Relaxed structures: Sc3TaCo4

In Sc3TaCo4, every Ta atom was replaced by V, Nb or Mo. Each began in the structure of Sc3TaCo4, and the atoms and the lattice relaxed within its symmetry.

Sc3VCo4 (P4/mmm), relaxed in PBEsol (VASP):
{"group": "P4/mmm", "cell": {"a": 2.96, "c": 12.593}, "sites": [["Co", "2h", 0.5, 0.5, 0.1299], ["Co", "2h", 0.5, 0.5, 0.3997], ["Sc", "1a", 0, 0, 0], ["Sc", "2g", 0, 0, 0.2545], ["V", "1b", 0, 0, 0.5]]}

Sc3NbCo4 (P4/mmm), spin-polarized, relaxed in PBEsol (VASP):
{"group": "P4/mmm", "cell": {"a": 3.061, "c": 12.404}, "sites": [["Co", "2h", 0.5, 0.5, 0.1274], ["Co", "2h", 0.5, 0.5, 0.3886], ["Nb", "1b", 0, 0, 0.5], ["Sc", "1a", 0, 0, 0], ["Sc", "2g", 0, 0, 0.249]]}

Sc3MoCo4 (P4/mmm), spin-polarized, relaxed in PBEsol (VASP):
{"group": "P4/mmm", "cell": {"a": 3.034, "c": 12.362}, "sites": [["Co", "2h", 0.5, 0.5, 0.1272], ["Co", "2h", 0.5, 0.5, 0.3881], ["Mo", "1b", 0, 0, 0.5], ["Sc", "1a", 0, 0, 0], ["Sc", "2g", 0, 0, 0.2512]]}
